Relaxed structures from a DFT study of interstitial Mg in Y3Al5O12 (Ia-3d)

They can include metastable forms and reference structures, such as a clean host or a free molecule. Learned potentials proposed many of the starting structures, and made any amorphous part.

A periodic cell (Al20MgO48Y12, charge +2), relaxed in r2SCAN:
81
Lattice="6.0052 6.0052 -6.0052 6.0052 6.0052 6.0052 6.0052 -6.0052 -6.0052" pbc="T T T"
O 11.638 0.586 -10.213
Al 10.961 -1.007 -9.705
O 13.229 2.371 -8.659
Mg 10.975 1.177 -8.41
O 9.145 1.336 -8.277
Al 12.147 3.144 -7.499
O 8.332 3.47 -7.194
O 7.774 -0.404 -6.592
O 11.488 1.764 -6.539
O 6.624 -4.171 -6.374
O 12.648 4.28 -6.331
Y 14.918 4.515 -6.05
Al 6.061 -5.912 -6.045
Al 9.039 -1.484 -6.045
Y 8.934 1.517 -6.01
Al 9.027 4.533 -5.99
O 6.635 1.758 -5.698
O 10.258 -0.322 -5.483
O 7.82 5.69 -5.389
O 13.794 6.424 -5.406
O 5.43 4.27 -5.343
O 8.44 -2.608 -4.799
O 14.364 2.598 -4.819
O 9.647 3.359 -4.81
Y 6.071 -2.895 -4.563
Al 6.142 2.849 -4.488
Y 12 3.007 -4.494
O 6.346 -0.594 -4.211
O 12.373 0.606 -4.213
O 11.665 5.408 -4.23
O 15.281 4.724 -3.709
O 8.619 1.219 -3.613
O 9.44 7.249 -3.602
O 4.825 2.52 -3.372
O 7.276 3.595 -3.38
O 13.164 8.481 -3.381
Y 4.484 0.008 -2.993
Al 7.495 0.011 -3.007
Y 10.488 0.009 -3.003
Al 9.054 2.995 -2.996
Al 14.941 2.974 -3.012
Y 7.672 6.001 -3.02
Al 10.574 6.022 -3.01
Y 13.571 6.021 -3
O 13.2 3.597 -2.655
O 4.825 -2.534 -2.621
O 10.8 2.369 -2.637
O 8.591 -1.224 -2.399
O 2.639 1.217 -2.408
O 9.441 4.791 -2.418
O 5.635 5.31 -2.03
O 6.361 0.623 -1.799
O 11.671 6.638 -1.793
Y 6.067 2.957 -1.465
Al 11.998 3.018 -1.518
Y 12.01 9.028 -1.53
O 3.607 3.375 -1.253
O 8.447 2.638 -1.206
O 9.631 8.674 -1.209
O 4.243 -0.363 -0.618
O 10.243 0.336 -0.572
O 7.803 6.35 -0.639
O 11.387 4.233 -0.394
Al 6.008 0.05 0.033
Y 3.043 1.534 -0.013
Al 9.045 1.508 0.03
Y 9.039 4.5 0.01
Al 6.057 5.994 0.049
Al 12.006 5.993 -0.044
Al 9.017 7.505 -0.019
O 6.602 4.234 0.338
O 5.386 1.814 0.373
O 10.238 6.396 0.607
O 9.629 2.646 1.25
Al 5.965 3.049 1.49
O 8.647 4.807 2.406
O 4.776 3.678 2.628
Al 3.037 3.02 2.981
Al 8.906 3.047 3.018
Al 7.499 6.008 3.015
O 6.36 5.415 4.245

A periodic cell (Al20MgO48Y12, atomic moments summing to 1.5 μB), relaxed in r2SCAN:
81
Lattice="6.0052 6.0052 -6.0052 6.0052 6.0052 6.0052 6.0052 -6.0052 -6.0052" pbc="T T T"
O 11.75 0.555 -10.171
Al 10.521 0.023 -9.004
Al 8.962 3.02 -8.961
O 13.174 2.45 -8.745
O 9.376 1.226 -8.395
Al 12.006 2.98 -7.515
O 8.362 3.382 -7.182
O 7.784 -0.366 -6.621
O 11.397 1.778 -6.371
O 12.659 4.179 -6.387
O 6.564 -4.164 -6.27
Al 8.987 -1.51 -6.011
Al 11.962 -0.018 -5.958
Y 9.004 1.5 -6.003
Al 9.013 4.512 -5.984
Y 15.016 4.509 -6.007
Al 12.057 5.959 -6.023
O 6.618 1.793 -5.664
O 7.847 5.74 -5.453
O 10.182 -0.38 -5.356
O 13.802 6.35 -5.394
O 8.455 -2.739 -4.844
O 14.403 2.664 -4.796
O 9.625 3.369 -4.781
Y 5.684 -2.677 -4.509
Al 6.016 2.996 -4.526
Y 12.017 2.998 -4.502
O 6.413 -0.543 -4.252
O 12.354 0.614 -4.215
O 11.644 5.391 -4.229
O 15.396 4.833 -3.653
O 8.668 1.212 -3.615
O 9.273 7.168 -3.555
O 4.785 2.435 -3.424
O 7.258 3.55 -3.411
O 13.222 8.396 -3.348
Al 15.033 3.054 -3.051
Y 4.503 0.034 -3.039
Al 7.529 0.011 -3.012
Y 10.515 -0.001 -3.001
Al 9.059 2.957 -2.985
Al 10.502 6.002 -3.025
Y 13.513 6.011 -3.007
Y 7.504 5.679 -2.672
O 10.838 2.355 -2.622
O 13.238 3.619 -2.638
O 4.726 -2.388 -2.546
O 2.598 1.251 -2.461
O 8.653 -1.217 -2.43
O 9.467 4.725 -2.388
O 6.427 0.572 -1.781
O 11.631 6.655 -1.828
O 5.546 5.391 -1.72
Y 6.042 2.974 -1.502
Al 12.035 3.009 -1.492
Y 12.012 9.01 -1.505
O 3.619 3.463 -1.284
O 8.44 2.581 -1.222
O 9.581 8.655 -1.218
O 4.284 -0.457 -0.617
O 10.23 0.356 -0.574
O 11.396 4.285 -0.459
O 7.759 6.413 -0.544
Y 3.324 1.505 -0.331
Al 9.002 1.479 0.009
Y 8.975 4.506 0.032
Al 11.994 6.053 -0.05
Al 9.001 7.53 0.009
O 5.457 1.754 0.405
O 6.576 4.224 0.421
O 11.438 10.226 0.353
O 10.232 6.428 0.569
O 9.556 2.598 1.248
Mg 1.503 1.501 1.501
Al 6.013 2.994 1.522
O 8.588 4.783 2.431
O 4.787 3.579 2.647
Al 3.028 3.027 3.026
Al 7.486 6.014 2.991
O 6.364 5.433 4.221
Al 5.984 5.981 5.981

A periodic cell (Al20MgO48Y12, charge +1, atomic moments summing to 0.7 μB), relaxed in r2SCAN:
81
Lattice="6.0052 6.0052 -6.0052 6.0052 6.0052 6.0052 6.0052 -6.0052 -6.0052" pbc="T T T"
O 11.758 0.561 -10.167
Al 10.525 0.018 -9.002
Al 8.964 3.016 -8.958
O 13.172 2.444 -8.752
O 9.384 1.226 -8.398
Al 12.007 2.985 -7.519
O 8.368 3.386 -7.186
O 7.782 -0.371 -6.618
O 11.404 1.775 -6.379
O 12.654 4.183 -6.388
O 6.567 -4.16 -6.263
Al 8.991 -1.513 -6.014
Al 11.965 -0.015 -5.962
Y 9.002 1.501 -6
Al 9.014 4.517 -5.987
Y 15.014 4.507 -6.006
Al 12.057 5.955 -6.018
O 6.615 1.792 -5.653
O 10.191 -0.383 -5.368
O 7.849 5.751 -5.442
O 13.8 6.36 -5.398
O 8.45 -2.744 -4.848
O 14.407 2.651 -4.795
O 9.617 3.377 -4.777
Mg 7.506 -4.496 -4.51
Y 5.706 -2.693 -4.505
Al 6.014 2.997 -4.516
Y 12.018 2.998 -4.501
O 6.394 -0.56 -4.246
O 12.365 0.605 -4.219
O 11.635 5.396 -4.229
O 8.657 1.216 -3.608
O 15.398 4.826 -3.644
O 9.261 7.164 -3.566
O 4.792 2.42 -3.402
O 7.246 3.57 -3.379
O 13.226 8.402 -3.357
Al 15.027 3.052 -3.05
Y 4.502 0.036 -3.038
Al 7.522 0.009 -3.01
Y 10.51 0.001 -3.004
Al 9.059 2.958 -2.987
Al 10.496 6 -3.02
Y 13.511 6.011 -3.009
Y 7.512 5.709 -2.712
O 4.735 -2.373 -2.566
O 10.831 2.363 -2.619
O 13.239 3.615 -2.63
O 8.649 -1.217 -2.43
O 2.615 1.244 -2.44
O 9.438 4.736 -2.37
O 6.406 0.584 -1.787
O 11.626 6.649 -1.823
O 5.58 5.372 -1.736
Y 6.032 2.95 -1.503
Al 12.03 3.011 -1.489
Y 12.013 9.009 -1.503
O 3.635 3.438 -1.273
O 8.421 2.615 -1.211
O 9.581 8.648 -1.221
O 4.277 -0.438 -0.629
O 10.226 0.364 -0.574
O 7.77 6.384 -0.572
O 11.382 4.279 -0.437
Y 3.306 1.497 -0.307
Al 11.983 -0.024 -0.028
Al 9 1.491 0.006
Al 11.998 6.055 -0.05
Al 9.001 7.52 0.004
Y 8.986 4.508 0.051
O 5.441 1.76 0.384
O 6.595 4.214 0.387
O 11.44 10.228 0.362
O 10.225 6.408 0.584
O 9.576 2.618 1.243
Al 6.017 2.997 1.511
O 8.607 4.788 2.418
O 4.79 3.576 2.637
Al 3.031 3.032 3.028
Al 7.494 6.013 2.994
O 6.367 5.434 4.22

A periodic cell (Al40MgO96Y24, charge +2), relaxed in r2SCAN:
161
Lattice="0 0 -12.0104 0 12.0104 0 12.0104 0 0" pbc="T T T"
Al 5.987 0.026 -12.005
Al 9.018 1.502 -11.983
O 6.61 4.23 -11.653
O 0.637 7.761 -11.705
O 5.367 1.809 -11.65
O 7.769 0.395 -11.419
O 4.215 5.637 -11.409
O 10.237 6.393 -11.39
O 1.788 11.666 -11.406
O 11.435 10.269 -11.34
O 9.617 2.636 -10.761
O 2.39 3.378 -10.792
O 8.362 8.61 -10.816
O 3.606 9.374 -10.802
Y 0.038 3.09 -10.557
Al 5.961 3.036 -10.526
Al 0.137 8.844 -10.488
Y 5.988 9.009 -10.508
O 11.62 0.589 -10.208
O 0.348 5.404 -10.213
O 6.363 6.604 -10.225
O 5.654 11.408 -10.234
O 9.258 10.727 -9.711
Al 10.94 11.006 -9.713
O 3.415 1.224 -9.609
O 8.652 4.8 -9.594
O 2.611 7.223 -9.622
O 7.159 2.454 -9.397
O 4.759 3.639 -9.378
O 10.824 8.515 -9.376
O 1.26 9.599 -9.378
Al 4.562 0.008 -9.008
Y 7.552 0.012 -8.994
Al 3.017 3.011 -9.011
Al 8.891 3.034 -8.986
Al 1.498 6.009 -9.002
Y 4.495 6.003 -9.007
Al 7.49 6.007 -9.007
Y 10.488 6.005 -8.993
Al 3.036 8.992 -9.003
Al 8.923 8.976 -9.009
Y 1.646 11.99 -9.022
O 1.202 2.354 -8.654
O 10.832 3.465 -8.61
O 4.782 8.386 -8.636
O 7.192 9.595 -8.631
Mg 10.966 1.171 -8.379
O 2.588 4.775 -8.39
O 8.648 7.215 -8.42
O 3.421 10.795 -8.41
O 9.138 1.324 -8.265
O 11.617 11.303 -8.044
O 5.656 0.617 -7.783
O 6.358 5.422 -7.791
O 0.355 6.621 -7.796
Y 5.982 3.013 -7.506
Al 0.149 3.15 -7.482
Y 0.035 8.968 -7.467
Al 5.986 9.002 -7.495
O 3.576 2.638 -7.218
O 8.334 3.457 -7.191
O 2.402 8.644 -7.217
O 9.602 9.374 -7.245
O 1.768 0.341 -6.626
O 10.239 5.635 -6.615
O 4.213 6.383 -6.608
O 7.76 11.615 -6.577
O 11.494 1.768 -6.526
O 6.617 7.801 -6.366
O 5.37 10.216 -6.369
O 0.65 4.278 -6.307
Al 2.985 1.497 -6.006
Y 8.871 1.526 -5.975
Y 3.033 4.521 -5.967
Al 9.008 4.529 -5.98
Al 0 6.037 -5.969
Al 6.007 6.018 -6
Al 3.009 7.514 -5.995
Y 8.998 7.523 -5.994
Y 3.026 10.502 -5.993
Al 9.021 10.522 -6.031
Al 5.987 12 -6.005
Al 0.036 12 -5.924
O 6.583 1.789 -5.626
O 5.393 4.231 -5.631
O 11.402 7.804 -5.619
O 0.575 10.233 -5.648
O 10.244 11.688 -5.472
O 4.198 0.368 -5.405
O 7.799 5.663 -5.375
O 1.785 6.405 -5.381
O 2.373 2.622 -4.79
O 9.634 3.361 -4.798
O 3.596 8.648 -4.778
O 8.429 9.396 -4.794
Al 5.987 3.013 -4.499
Y 11.997 3.007 -4.49
Y 6.007 9.017 -4.5
Al 11.995 9.024 -4.492
O 0.356 0.613 -4.196
O 11.628 5.407 -4.21
O 5.627 6.624 -4.215
O 6.347 11.406 -4.213
O 8.624 1.215 -3.599
O 3.362 4.794 -3.607
O 9.378 7.239 -3.597
O 2.608 10.8 -3.607
O 4.772 2.403 -3.373
O 7.221 3.602 -3.377
O 1.19 8.422 -3.353
O 10.794 9.651 -3.364
Y 4.491 0.007 -3
Al 7.477 0.009 -3.006
Y 10.473 0.012 -2.992
Al 2.992 3.004 -3.003
Al 9.002 3.007 -2.994
Y 1.495 6.01 -3.002
Al 4.498 6.012 -3.003
Y 7.497 6.013 -3.002
Al 10.497 6.013 -3
Al 2.995 9.017 -2.999
Al 9.006 9.016 -3.014
Al 1.49 12.009 -2.977
O 1.196 3.616 -2.654
O 10.789 2.385 -2.633
O 7.225 8.42 -2.626
O 4.773 9.617 -2.632
O 2.611 1.219 -2.38
O 9.374 4.79 -2.402
O 3.359 7.227 -2.397
O 8.615 10.803 -2.404
O 6.356 0.618 -1.787
O 5.631 5.405 -1.791
O 11.63 6.624 -1.791
O 0.35 11.394 -1.751
Y 6.005 3.009 -1.508
Al 11.996 3.023 -1.521
Y 0.004 9.015 -1.518
Al 5.986 9.005 -1.509
O 8.423 2.631 -1.203
O 3.595 3.378 -1.221
O 9.649 8.672 -1.199
O 2.376 9.393 -1.21
O 10.225 0.326 -0.564
O 1.779 5.624 -0.609
O 7.803 6.375 -0.617
O 4.211 11.651 -0.605
O 0.592 1.824 -0.372
O 11.394 4.234 -0.388
O 5.395 7.791 -0.374
O 6.582 10.232 -0.383
Y 8.844 10.5 -0.071
Al 0.035 0.083 -0.039
Y 3.029 1.518 -0.012
Al 3.003 4.509 -0.005
Y 8.992 4.503 0
Al 6.008 6.009 -0.005
Al 12.002 5.998 -0.033
Y 3.034 7.499 -0.034
Al 9.016 7.507 -0.011
Al 3.006 10.516 -0.001

A periodic cell (Al20MgO48Y12, charge +2), relaxed in HSE06:
81
Lattice="6.0052 6.0052 -6.0052 6.0052 6.0052 6.0052 6.0052 -6.0052 -6.0052" pbc="T T T"
O 11.633 0.581 -10.213
Al 10.958 -1.01 -9.706
O 13.228 2.373 -8.657
Mg 10.969 1.173 -8.407
O 9.143 1.336 -8.278
Al 12.151 3.15 -7.495
O 8.33 3.467 -7.19
O 7.776 -0.402 -6.589
O 11.492 1.768 -6.541
O 6.621 -4.168 -6.37
O 12.651 4.282 -6.325
Al 6.06 -5.91 -6.047
Al 9.041 -1.486 -6.043
Y 8.933 1.517 -6.013
Al 9.028 4.534 -5.991
Y 14.915 4.514 -6.048
O 6.636 1.759 -5.704
O 10.256 -0.32 -5.481
O 7.822 5.693 -5.388
O 13.797 6.423 -5.409
O 5.435 4.269 -5.34
O 8.439 -2.611 -4.799
O 14.364 2.599 -4.823
O 9.652 3.357 -4.817
Y 6.072 -2.897 -4.555
Al 6.142 2.844 -4.489
Y 12.003 3.01 -4.496
O 6.345 -0.599 -4.207
O 12.37 0.606 -4.205
O 11.672 5.412 -4.227
O 15.279 4.725 -3.71
O 8.626 1.213 -3.615
O 9.435 7.246 -3.598
O 4.827 2.519 -3.373
O 7.279 3.589 -3.387
O 13.158 8.484 -3.38
Y 4.489 0.008 -2.994
Al 7.495 0.011 -3.007
Y 10.487 0.01 -3.001
Al 9.057 2.994 -2.999
Al 14.94 2.972 -3.013
Y 7.662 5.996 -3.022
Al 10.574 6.021 -3.01
Y 13.574 6.022 -2.999
O 13.196 3.596 -2.658
O 4.831 -2.536 -2.619
O 10.805 2.37 -2.643
O 8.598 -1.217 -2.396
O 2.644 1.213 -2.409
O 9.437 4.794 -2.42
O 5.63 5.305 -2.04
O 6.359 0.627 -1.802
O 11.676 6.635 -1.797
Y 6.069 2.964 -1.477
Al 11.997 3.017 -1.518
Y 12.016 9.023 -1.532
O 8.447 2.642 -1.206
O 3.6 3.369 -1.249
O 9.637 8.677 -1.204
O 4.24 -0.357 -0.619
O 10.239 0.333 -0.571
O 7.802 6.346 -0.638
O 11.386 4.226 -0.388
Al 6.007 0.056 0.033
Y 3.044 1.534 -0.01
Al 9.044 1.511 0.028
Y 9.037 4.498 0.008
Al 12.005 5.99 -0.044
Al 9.016 7.503 -0.021
Al 6.057 5.997 0.06
O 6.6 4.236 0.333
O 5.384 1.823 0.366
O 10.233 6.389 0.604
O 9.624 2.652 1.246
Al 5.964 3.053 1.487
O 8.651 4.811 2.41
O 4.78 3.677 2.635
Al 3.037 3.021 2.984
Al 8.905 3.047 3.019
Al 7.5 6.007 3.018
O 6.355 5.412 4.243

A periodic cell (Al20MgO48Y12, charge +1, net moment 1 μB), relaxed in HSE06:
81
Lattice="6.0052 6.0052 -6.0052 6.0052 6.0052 6.0052 6.0052 -6.0052 -6.0052" pbc="T T T"
O 11.631 0.471 -10.188
O 13.211 2.376 -8.665
Mg 10.953 1.119 -8.436
O 9.136 1.339 -8.253
Al 12.138 3.118 -7.49
O 8.312 3.467 -7.175
O 7.788 -0.393 -6.614
O 11.485 1.742 -6.544
O 6.604 -4.174 -6.36
O 12.643 4.271 -6.338
Y 14.914 4.527 -6.052
Al 6.049 -5.924 -6.02
Al 9.033 -1.484 -6.038
Y 8.952 1.514 -6.01
Al 9.031 4.534 -5.987
O 6.666 1.761 -5.702
O 10.254 -0.324 -5.468
O 5.46 4.26 -5.416
O 7.832 5.694 -5.388
O 13.771 6.422 -5.445
O 8.454 -2.607 -4.8
O 14.373 2.62 -4.826
O 9.673 3.354 -4.824
Y 5.981 -2.835 -4.549
Al 6.202 2.883 -4.522
Y 12.006 3.009 -4.5
O 6.426 -0.571 -4.239
O 12.371 0.621 -4.214
O 11.678 5.419 -4.226
O 15.253 4.773 -3.725
Al 4.956 4.851 -3.652
O 8.647 1.237 -3.603
O 9.436 7.254 -3.598
O 4.865 2.822 -3.382
O 7.319 3.609 -3.397
O 13.141 8.449 -3.37
Y 4.498 -0.167 -3.058
Al 9.022 -2.976 -3.035
Al 7.509 0.039 -3.005
Y 10.495 0.014 -3
Al 9.081 3.016 -2.985
Al 14.937 2.992 -3.016
Y 7.662 6.003 -3.011
Al 10.577 6.032 -3.011
Y 13.568 6.039 -3.001
Al 14.887 9.034 -2.973
O 13.199 3.585 -2.668
O 4.795 -2.534 -2.564
O 10.819 2.372 -2.645
O 2.693 1.214 -2.456
O 8.6 -1.2 -2.395
O 9.454 4.802 -2.439
O 5.646 5.29 -1.985
O 6.342 0.649 -1.832
O 11.671 6.659 -1.794
Y 6.111 2.968 -1.456
Al 12.011 3.01 -1.518
Y 11.998 9.036 -1.522
O 3.576 3.376 -1.251
O 8.466 2.653 -1.199
O 9.615 8.69 -1.217
O 4.241 -0.365 -0.603
O 10.23 0.335 -0.58
O 7.82 6.349 -0.62
O 11.407 4.255 -0.446
Al 5.989 0.054 0.015
Y 3.033 1.536 -0.025
Al 9.034 1.503 0.021
Al 6.067 5.978 0.046
Al 12.023 6.002 -0.046
Al 9.018 7.518 -0.023
Y 9.117 4.507 0.096
O 5.378 1.825 0.365
O 6.593 4.226 0.357
O 10.27 6.469 0.621
O 9.607 2.575 1.284
Al 5.957 3.046 1.498
O 8.566 4.773 2.423
O 4.78 3.682 2.645
Al 7.499 6.033 3.019
O 6.357 5.442 4.243

A periodic cell (Al20MgO48Y12, net moment 2 μB), relaxed in HSE06:
81
Lattice="6.0052 6.0052 -6.0052 6.0052 6.0052 6.0052 6.0052 -6.0052 -6.0052" pbc="T T T"
O 11.751 0.546 -10.169
Al 10.519 0.023 -9.001
Al 8.963 3.023 -8.962
O 13.173 2.458 -8.746
O 9.372 1.225 -8.395
Al 12.004 2.982 -7.515
O 8.364 3.38 -7.179
O 7.785 -0.362 -6.621
O 11.397 1.78 -6.368
O 12.657 4.176 -6.384
O 6.556 -4.162 -6.267
Al 8.987 -1.509 -6.014
Al 11.963 -0.019 -5.958
Y 9.004 1.501 -6.002
Al 9.018 4.511 -5.985
Y 15.011 4.506 -6.004
Al 12.057 5.96 -6.026
O 6.618 1.794 -5.665
O 7.848 5.741 -5.463
O 10.18 -0.377 -5.358
O 13.803 6.349 -5.395
O 8.464 -2.742 -4.846
O 14.403 2.663 -4.796
O 9.625 3.365 -4.783
Y 5.682 -2.674 -4.504
Al 6.015 2.994 -4.525
Y 12.016 2.999 -4.503
Mg 7.509 7.504 -4.502
O 6.408 -0.546 -4.247
O 12.353 0.613 -4.213
O 11.65 5.392 -4.228
O 15.393 4.835 -3.651
O 8.668 1.212 -3.614
O 9.274 7.167 -3.546
O 4.789 2.434 -3.419
O 7.252 3.555 -3.406
O 13.221 8.397 -3.346
Al 15.035 3.052 -3.051
Y 4.505 0.035 -3.041
Al 7.528 0.013 -3.01
Y 10.511 0.004 -3.005
Al 9.057 2.959 -2.983
Al 10.504 5.998 -3.025
Y 13.514 6.011 -3.008
Y 7.506 5.678 -2.67
O 10.84 2.357 -2.625
O 13.236 3.619 -2.641
O 4.727 -2.383 -2.549
O 2.604 1.245 -2.457
O 8.658 -1.211 -2.43
O 9.465 4.728 -2.384
O 6.422 0.573 -1.785
O 11.635 6.652 -1.831
O 5.549 5.389 -1.722
Y 6.045 2.971 -1.503
Al 12.034 3.012 -1.493
Y 12.015 9.006 -1.503
O 3.622 3.459 -1.282
O 8.44 2.587 -1.219
O 9.582 8.658 -1.212
O 4.281 -0.453 -0.621
O 10.223 0.352 -0.573
O 11.393 4.283 -0.455
O 7.765 6.407 -0.547
Y 3.327 1.504 -0.334
Al 9 1.482 0.007
Y 8.971 4.505 0.034
Al 11.992 6.052 -0.048
Al 9.002 7.527 0.011
O 11.438 10.22 0.349
O 5.453 1.76 0.399
O 6.575 4.221 0.417
O 10.227 6.422 0.57
O 9.558 2.604 1.243
Al 6.014 2.994 1.521
O 8.593 4.787 2.43
O 4.793 3.578 2.652
Al 3.032 3.03 3.03
Al 7.488 6.013 2.99
O 6.359 5.434 4.214
Al 5.98 5.978 5.977

A periodic cell (Al20MgO48Y12, charge +1, net moment 1 μB), relaxed in HSE06:
81
Lattice="6.0052 6.0052 -6.0052 6.0052 6.0052 6.0052 6.0052 -6.0052 -6.0052" pbc="T T T"
O 11.765 0.543 -10.159
Al 10.527 0.012 -8.998
Al 8.959 3.003 -8.957
O 13.167 2.447 -8.738
O 9.38 1.212 -8.386
Al 12 2.98 -7.51
O 8.36 3.379 -7.182
O 7.796 -0.375 -6.627
O 11.412 1.772 -6.364
O 12.646 4.184 -6.382
O 6.575 -4.164 -6.276
Al 8.999 -1.523 -6.018
Al 11.969 -0.024 -5.957
Y 9.003 1.497 -5.998
Al 9.012 4.515 -5.99
Y 15.009 4.51 -6.005
Al 12.045 5.953 -6.022
O 6.628 1.802 -5.654
O 10.187 -0.383 -5.369
O 7.857 5.764 -5.444
O 13.791 6.356 -5.41
O 8.46 -2.755 -4.855
O 14.409 2.654 -4.8
O 9.615 3.373 -4.785
Mg 7.468 -4.459 -4.508
Y 5.681 -2.667 -4.499
Al 6.015 2.999 -4.513
Y 12.02 2.995 -4.502
O 6.421 -0.544 -4.253
O 12.361 0.598 -4.211
O 11.638 5.399 -4.224
O 8.664 1.225 -3.592
O 15.396 4.825 -3.643
O 9.248 7.165 -3.563
O 4.812 2.418 -3.374
O 7.24 3.586 -3.361
O 13.213 8.388 -3.357
Y 4.499 -0.036 -3.104
Al 15.039 3.043 -3.055
Al 9.034 -2.967 -2.978
Al 7.519 0.023 -3.006
Y 10.508 0.006 -3.005
Al 9.069 2.97 -2.983
Al 10.496 6.008 -3.019
Y 13.514 6.01 -3.009
Y 7.522 5.734 -2.708
O 10.84 2.37 -2.625
O 13.246 3.604 -2.637
O 4.722 -2.383 -2.539
O 8.649 -1.205 -2.432
O 2.64 1.224 -2.443
O 9.431 4.747 -2.383
O 6.378 0.599 -1.797
O 11.635 6.657 -1.83
O 5.597 5.371 -1.737
Y 6.066 2.954 -1.501
Al 12.035 3.013 -1.489
Y 12.014 9.007 -1.504
O 3.649 3.407 -1.267
O 8.42 2.638 -1.204
O 9.58 8.666 -1.222
O 4.263 -0.425 -0.629
O 10.215 0.36 -0.575
O 7.786 6.366 -0.567
O 11.389 4.287 -0.455
Y 3.275 1.483 -0.309
Al 12.008 6.059 -0.053
Al 11.976 -0.024 -0.024
Al 8.991 1.493 0.003
Al 9.001 7.53 -0.009
Y 9.037 4.512 0.098
O 5.418 1.768 0.357
O 6.593 4.2 0.368
O 11.437 10.221 0.358
O 10.233 6.437 0.571
O 9.563 2.595 1.25
Al 6.011 2.994 1.505
O 8.577 4.777 2.422
O 4.794 3.58 2.641
Al 7.489 6.013 3.004
O 6.355 5.438 4.224

A periodic cell (Al20MgO48Y12, charge +2), relaxed in DD-RSH-CAM:
81
Lattice="6.0052 6.0052 -6.0052 6.0052 6.0052 6.0052 6.0052 -6.0052 -6.0052" pbc="T T T"
O 11.63 0.583 -10.21
Al 10.946 -1 -9.727
O 13.239 2.389 -8.662
Mg 10.955 1.16 -8.399
O 9.131 1.342 -8.284
Al 12.148 3.126 -7.5
O 8.338 3.469 -7.183
O 7.779 -0.395 -6.575
O 11.505 1.752 -6.548
O 6.606 -4.164 -6.368
O 12.634 4.268 -6.334
Y 14.905 4.512 -6.054
Al 6.058 -5.899 -6.04
Al 9.041 -1.481 -6.044
Y 8.922 1.518 -6.008
Al 9.025 4.538 -5.988
O 6.619 1.767 -5.697
O 10.259 -0.318 -5.498
O 7.826 5.703 -5.399
O 13.797 6.417 -5.423
O 5.445 4.274 -5.326
O 8.456 -2.61 -4.801
O 14.373 2.598 -4.827
O 9.645 3.355 -4.822
Y 6.082 -2.894 -4.55
Al 6.139 2.856 -4.485
Y 12.003 3.013 -4.498
O 6.344 -0.588 -4.202
O 12.369 0.592 -4.197
O 11.675 5.428 -4.225
O 15.273 4.725 -3.71
O 8.635 1.206 -3.601
O 9.435 7.244 -3.589
O 4.833 2.534 -3.367
O 7.289 3.562 -3.383
O 13.155 8.501 -3.375
Y 4.492 0.011 -2.991
Al 7.499 0.01 -3.006
Y 10.488 0.011 -2.993
Al 9.058 2.993 -2.999
Al 14.939 2.975 -3.014
Y 7.657 5.996 -3.027
Al 10.571 6.023 -3.011
Y 13.57 6.021 -3
O 13.193 3.583 -2.664
O 4.838 -2.563 -2.624
O 10.808 2.389 -2.647
O 8.605 -1.214 -2.407
O 2.649 1.214 -2.428
O 9.435 4.798 -2.434
O 5.629 5.292 -2.078
O 6.359 0.615 -1.806
O 11.681 6.62 -1.801
Y 6.077 2.968 -1.481
Al 11.999 3.019 -1.517
Y 12.018 9.022 -1.531
O 8.462 2.643 -1.203
O 3.577 3.37 -1.246
O 9.628 8.678 -1.2
O 4.237 -0.353 -0.604
O 10.235 0.332 -0.56
O 7.806 6.338 -0.62
O 11.402 4.227 -0.386
Al 6.007 0.053 0.031
Y 3.047 1.538 -0.01
Al 9.043 1.509 0.028
Y 9.042 4.495 0.007
Al 12.006 5.992 -0.046
Al 9.015 7.502 -0.022
Al 6.064 5.995 0.077
O 6.583 4.235 0.334
O 5.399 1.825 0.362
O 10.231 6.386 0.59
O 9.598 2.655 1.243
Al 5.965 3.052 1.487
O 8.658 4.814 2.435
O 4.783 3.664 2.638
Al 3.042 3.02 2.984
Al 8.901 3.046 3.023
Al 7.502 6.008 3.025
O 6.354 5.431 4.249

A periodic cell (Al20MgO48Y12, charge +1, net moment 1 μB), relaxed in DD-RSH-CAM:
81
Lattice="6.0052 6.0052 -6.0052 6.0052 6.0052 6.0052 6.0052 -6.0052 -6.0052" pbc="T T T"
O 11.78 0.519 -10.155
Al 10.533 0.009 -8.995
Al 8.959 3.004 -8.958
O 13.165 2.467 -8.746
O 9.381 1.209 -8.401
Al 11.999 2.981 -7.514
O 8.37 3.379 -7.182
O 7.799 -0.371 -6.615
O 11.43 1.772 -6.363
O 12.63 4.18 -6.381
O 6.551 -4.159 -6.271
Al 9.001 -1.52 -6.019
Al 11.972 -0.027 -5.956
Y 9.002 1.497 -6.001
Al 9.012 4.518 -5.992
Y 15.008 4.51 -6.005
Al 12.042 5.952 -6.026
O 6.615 1.801 -5.655
O 7.861 5.779 -5.468
O 10.189 -0.38 -5.38
O 13.787 6.353 -5.429
O 8.488 -2.765 -4.861
O 14.428 2.653 -4.799
O 9.6 3.373 -4.789
Mg 7.458 -4.45 -4.505
Y 5.667 -2.659 -4.508
Al 6.019 2.998 -4.51
Y 12.022 2.998 -4.5
O 6.418 -0.536 -4.251
O 12.362 0.587 -4.209
O 11.637 5.417 -4.223
O 8.663 1.228 -3.579
O 15.398 4.828 -3.63
O 9.235 7.158 -3.538
O 4.816 2.433 -3.372
O 7.236 3.581 -3.354
O 13.213 8.4 -3.356
Y 4.497 -0.043 -3.126
Al 15.044 3.044 -3.054
Al 9.035 -2.964 -2.976
Al 7.518 0.025 -3.009
Y 10.504 0.005 -3.004
Al 9.068 2.972 -2.981
Al 10.496 6.005 -3.016
Y 13.512 6.009 -3.008
Y 7.526 5.729 -2.699
O 10.837 2.381 -2.628
O 13.247 3.586 -2.642
O 4.72 -2.392 -2.538
O 8.649 -1.202 -2.45
O 2.655 1.217 -2.446
O 9.43 4.746 -2.393
O 6.368 0.582 -1.806
O 11.635 6.646 -1.829
O 5.603 5.378 -1.736
Y 6.064 2.945 -1.497
Al 12.035 3.015 -1.495
Y 12.015 9.004 -1.503
O 3.635 3.411 -1.268
O 8.428 2.639 -1.198
O 9.556 8.667 -1.219
O 4.26 -0.419 -0.619
O 10.213 0.359 -0.553
O 7.793 6.357 -0.559
O 11.403 4.289 -0.466
Y 3.278 1.492 -0.305
Al 12.008 6.057 -0.054
Al 11.975 -0.026 -0.027
Al 8.987 1.491 0.004
Al 8.998 7.527 -0.008
Y 9.054 4.512 0.116
O 5.425 1.77 0.353
O 6.579 4.194 0.37
O 11.458 10.219 0.358
O 10.234 6.443 0.559
O 9.549 2.589 1.249
Al 6.01 2.99 1.505
O 8.573 4.781 2.441
O 4.797 3.559 2.644
Al 7.49 6.018 3.007
O 6.353 5.458 4.221
